Relaxed structures: KCu3S2

In KCu3S2, every K atom was replaced by Na or Tl. Each began in the structure of KCu3S2, and the atoms and the lattice relaxed within its symmetry.

KCu3S2 (P-3m1), relaxed in PBEsol (VASP):
{"group": "P-3m1", "cell": {"a": 5.151, "c": 5.902}, "sites": [["Cu", "3f", 0, 0.5, 0.5], ["K", "1a", 0, 0, 0], ["S", "2d", "1/3", "2/3", 0.2351]]}

KCu3S2 (P-3m1), relaxed in LDA (SIESTA) (doubtful: it relaxed to a cell whose proportions differ from the given one's by over 8%):
{"group": "P-3m1", "cell": {"a": 5.123, "c": 5.35}, "sites": [["Cu", "3f", 0, 0.5, 0.5], ["K", "1a", 0, 0, 0], ["S", "2d", "1/3", "2/3", 0.2053]]}

NaCu3S2 (P-3m1), relaxed in PBEsol (VASP):
{"group": "P-3m1", "cell": {"a": 5.052, "c": 5.441}, "sites": [["Cu", "3f", 0, 0.5, 0.5], ["Na", "1a", 0, 0, 0], ["S", "2d", "1/3", "2/3", 0.2065]]}

NaCu3S2 (P-3m1), relaxed in LDA (SIESTA) (doubtful: it relaxed to a cell whose proportions differ from the given one's by over 8%):
{"group": "P-3m1", "cell": {"a": 5.027, "c": 4.98}, "sites": [["Cu", "3f", 0, 0.5, 0.5], ["Na", "1a", 0, 0, 0], ["S", "2d", "1/3", "2/3", 0.1771]]}

TlCu3S2 (P-3m1), relaxed in PBEsol (VASP):
{"group": "P-3m1", "cell": {"a": 5.168, "c": 5.686}, "sites": [["Cu", "3f", 0, 0.5, 0.5], ["S", "2d", "1/3", "2/3", 0.2261], ["Tl", "1a", 0, 0, 0]]}

TlCu3S2 (P-3m1), held on the lattice of KCu3S2, relaxed in r2SCAN (VASP):
{"group": "P-3m1", "cell": {"a": 5.175, "c": 5.997}, "sites": [["Cu", "3f", 0, 0.5, 0.5], ["S", "2d", "1/3", "2/3", 0.2386], ["Tl", "1a", 0, 0, 0]]}

TlCu3S2 (P-3m1), held on the lattice of KCu3S2, relaxed in PBEsol (VASP):
{"group": "P-3m1", "cell": {"a": 5.152, "c": 5.906}, "sites": [["Cu", "3f", 0, 0.5, 0.5], ["S", "2d", "1/3", "2/3", 0.2347], ["Tl", "1a", 0, 0, 0]]}

TlCu3S2 (P-3m1), held on the lattice of KCu3S2, relaxed in LDA (SIESTA) (doubtful: it relaxed to a cell whose proportions differ from the given one's by over 8%):
{"group": "P-3m1", "cell": {"a": 5.123, "c": 5.349}, "sites": [["Cu", "3f", 0, 0.5, 0.5], ["S", "2d", "1/3", "2/3", 0.2046], ["Tl", "1a", 0, 0, 0]]}
